Relaxed structures: In3GaSb4

In In3GaSb4, one Ga atom in 4 was replaced by Mg or Ge. All runs used one cell of 32 atoms, in which the atoms and the lattice relaxed.

In3GaSb4 (P-4m2), relaxed in r2SCAN (our DFT code):
{"group": "P-4m2", "cell": {"a": 4.602, "c": 12.748}, "sites": [["Ga", "1d", 0, 0, 0.5], ["In", "1a", 0, 0, 0], ["In", "2f", 0.5, 0.5, 0.2578], ["Sb", "2g", 0, 0.5, 0.3873], ["Sb", "2g", 0, 0.5, 0.871]]}

In3GaSb4 (P-4m2), relaxed in PBEsol (our DFT code):
{"group": "P-4m2", "cell": {"a": 4.59, "c": 12.609}, "sites": [["Ga", "1d", 0, 0, 0.5], ["In", "1a", 0, 0, 0], ["In", "2f", 0.5, 0.5, 0.2579], ["Sb", "2g", 0, 0.5, 0.3874], ["Sb", "2g", 0, 0.5, 0.871]]}

In3GaSb4 (P-4m2), relaxed in SG4 (VASP):
{"group": "P-4m2", "cell": {"a": 4.587, "c": 12.583}, "sites": [["Ga", "1d", 0, 0, 0.5], ["In", "1a", 0, 0, 0], ["In", "2f", 0.5, 0.5, 0.2581], ["Sb", "2g", 0, 0.5, 0.3877], ["Sb", "2g", 0, 0.5, 0.8709]]}

In3GaSb4 (P-4m2), relaxed in r2SCAN+D3(BJ)-ATM (our DFT code):
{"group": "P-4m2", "cell": {"a": 4.569, "c": 12.717}, "sites": [["Ga", "1d", 0, 0, 0.5], ["In", "1a", 0, 0, 0], ["In", "2f", 0.5, 0.5, 0.258], ["Sb", "2g", 0, 0.5, 0.3875], ["Sb", "2g", 0, 0.5, 0.871]]}

In3GaSb4 (P-4m2), relaxed in HSE06 (our DFT code):
{"group": "P-4m2", "cell": {"a": 4.553, "c": 12.919}, "sites": [["Ga", "1d", 0, 0, 0.5], ["In", "1a", 0, 0, 0], ["In", "2f", 0.5, 0.5, 0.2573], ["Sb", "2g", 0, 0.5, 0.3866], ["Sb", "2g", 0, 0.5, 0.8713]]}

In3GaSb4 (P-4m2), relaxed in HISS (our DFT code):
{"group": "P-4m2", "cell": {"a": 4.521, "c": 12.851}, "sites": [["Ga", "1d", 0, 0, 0.5], ["In", "1a", 0, 0, 0], ["In", "2f", 0.5, 0.5, 0.2573], ["Sb", "2g", 0, 0.5, 0.3866], ["Sb", "2g", 0, 0.5, 0.8713]]}

Mg substituting for Ga in In3GaSb4 (P-4m2), 1 in 4, relaxed in r2SCAN (our DFT code):
{"group": "I-4m2", "cell": {"a": 9.199, "c": 25.602}, "sites": [["Ga", "2b", 0, 0, 0.5], ["Ga", "4f", 0, 0.5, 0.5025], ["In", "2c", 0, 0.5, 0.25], ["In", "2d", 0, 0.5, 0.75], ["In", "4e", 0, 0, 0.2464], ["In", "16j", 0.2452, 0.2495, 0.6212], ["Mg", "2a", 0, 0, 0], ["Sb", "8i", 0, 0.2457, 0.6877], ["Sb", "8i", 0, 0.2507, 0.4442], ["Sb", "8i", 0, 0.2527, 0.1838], ["Sb", "8i", 0, 0.2573, 0.9418]]}

Mg substituting for Ga in In3GaSb4 (P-4m2), 1 in 4, relaxed in PBEsol (our DFT code):
{"group": "I-4m2", "cell": {"a": 9.171, "c": 25.337}, "sites": [["Ga", "2b", 0, 0, 0.5], ["Ga", "4f", 0, 0.5, 0.5023], ["In", "2c", 0, 0.5, 0.25], ["In", "2d", 0, 0.5, 0.75], ["In", "4e", 0, 0, 0.2462], ["In", "16j", 0.2451, 0.2495, 0.6212], ["Mg", "2a", 0, 0, 0], ["Sb", "8i", 0, 0.2457, 0.6878], ["Sb", "8i", 0, 0.2508, 0.4442], ["Sb", "8i", 0, 0.2527, 0.1837], ["Sb", "8i", 0, 0.2573, 0.9418]]}

Mg substituting for Ga in In3GaSb4 (P-4m2), 1 in 4, relaxed in SG4 (VASP):
{"group": "I-4m2", "cell": {"a": 9.166, "c": 25.287}, "sites": [["Ga", "2b", 0, 0, 0.5], ["Ga", "4f", 0, 0.5, 0.5022], ["In", "2c", 0, 0.5, 0.25], ["In", "2d", 0, 0.5, 0.75], ["In", "4e", 0, 0, 0.2459], ["In", "16j", 0.2448, 0.2493, 0.6211], ["Mg", "2a", 0, 0, 0], ["Sb", "8i", 0, 0.2454, 0.6879], ["Sb", "8i", 0, 0.2507, 0.4444], ["Sb", "8i", 0, 0.2531, 0.1835], ["Sb", "8i", 0, 0.2575, 0.9419]]}

Mg substituting for Ga in In3GaSb4 (P-4m2), 1 in 4, relaxed in HSE06 (our DFT code):
{"group": "I-4m2", "cell": {"a": 9.136, "c": 25.899}, "sites": [["Ga", "2b", 0, 0, 0.5], ["Ga", "4f", 0, 0.5, 0.5026], ["In", "2c", 0, 0.5, 0.25], ["In", "2d", 0, 0.5, 0.75], ["In", "4e", 0, 0, 0.2467], ["In", "16j", 0.2455, 0.2496, 0.6213], ["Mg", "2a", 0, 0, 0], ["Sb", "8i", 0, 0.2459, 0.6876], ["Sb", "8i", 0, 0.2508, 0.4439], ["Sb", "8i", 0, 0.2526, 0.1841], ["Sb", "8i", 0, 0.2567, 0.9414]]}

Ge substituting for Ga in In3GaSb4 (P-4m2), 1 in 4, spin-polarized, relaxed in r2SCAN (our DFT code):
{"group": "I-4m2", "cell": {"a": 9.225, "c": 25.5}, "sites": [["Ga", "2b", 0, 0, 0.5], ["Ga", "4f", 0, 0.5, 0.0009], ["Ge", "2a", 0, 0, 0], ["In", "2c", 0, 0.5, 0.25], ["In", "2d", 0, 0.5, 0.75], ["In", "4e", 0, 0, 0.2511], ["In", "16j", 0.2484, 0.2511, 0.1212], ["Sb", "8i", 0, 0.2492, 0.186], ["Sb", "8i", 0, 0.2495, 0.4437], ["Sb", "8i", 0, 0.2513, 0.6848], ["Sb", "8i", 0, 0.2519, 0.9435]]}

Ge substituting for Ga in In3GaSb4 (P-4m2), 1 in 4, spin-polarized, relaxed in PBEsol (our DFT code):
{"group": "I-4m2", "cell": {"a": 9.2, "c": 25.223}, "sites": [["Ga", "2b", 0, 0, 0.5], ["Ga", "4f", 0, 0.5, 0.001], ["Ge", "2a", 0, 0, 0], ["In", "2c", 0, 0.5, 0.25], ["In", "2d", 0, 0.5, 0.75], ["In", "4e", 0, 0, 0.2514], ["In", "16j", 0.2481, 0.2511, 0.1211], ["Sb", "8i", 0, 0.249, 0.1861], ["Sb", "8i", 0, 0.2495, 0.4438], ["Sb", "8i", 0, 0.2516, 0.6847], ["Sb", "8i", 0, 0.2519, 0.9436]]}

Ge substituting for Ga in In3GaSb4 (P-4m2), 1 in 4, spin-polarized, relaxed in r2SCAN+D3(BJ)-ATM (our DFT code):
{"group": "I-4m2", "cell": {"a": 9.187, "c": 25.366}, "sites": [["Ga", "2b", 0, 0, 0.5], ["Ga", "4f", 0, 0.5, 0.0008], ["Ge", "2a", 0, 0, 0], ["In", "2c", 0, 0.5, 0.25], ["In", "2d", 0, 0.5, 0.75], ["In", "4e", 0, 0, 0.2511], ["In", "16j", 0.2485, 0.251, 0.1211], ["Sb", "8i", 0, 0.2492, 0.1859], ["Sb", "8i", 0, 0.2496, 0.4438], ["Sb", "8i", 0, 0.2513, 0.6848], ["Sb", "8i", 0, 0.2522, 0.9436]]}

Ge substituting for Ga in In3GaSb4 (P-4m2), 1 in 4, spin-polarized, relaxed in HSE06 (our DFT code):
{"group": "I-4m2", "cell": {"a": 9.144, "c": 25.821}, "sites": [["Ga", "2b", 0, 0, 0.5], ["Ga", "4f", 0, 0.5, 0.0006], ["Ge", "2a", 0, 0, 0], ["In", "2c", 0, 0.5, 0.25], ["In", "2d", 0, 0.5, 0.75], ["In", "4e", 0, 0, 0.2498], ["In", "16j", 0.2491, 0.2498, 0.3785], ["Sb", "8i", 0, 0.2497, 0.4434], ["Sb", "8i", 0, 0.2499, 0.6859], ["Sb", "8i", 0, 0.25, 0.1855], ["Sb", "8i", 0, 0.2545, 0.9431]]}

Ge substituting for Ga in In3GaSb4 (P-4m2), 1 in 4, spin-polarized, relaxed in HISS (our DFT code):
{"group": "I-4m2", "cell": {"a": 9.083, "c": 25.629}, "sites": [["Ga", "2b", 0, 0, 0.5], ["Ga", "4f", 0, 0.5, 0.0005], ["Ge", "2a", 0, 0, 0], ["In", "2c", 0, 0.5, 0.25], ["In", "2d", 0, 0.5, 0.75], ["In", "4e", 0, 0, 0.2497], ["In", "16j", 0.2491, 0.2497, 0.3786], ["Sb", "8i", 0, 0.2497, 0.4434], ["Sb", "8i", 0, 0.2498, 0.6859], ["Sb", "8i", 0, 0.2501, 0.1855], ["Sb", "8i", 0, 0.2547, 0.9431]]}
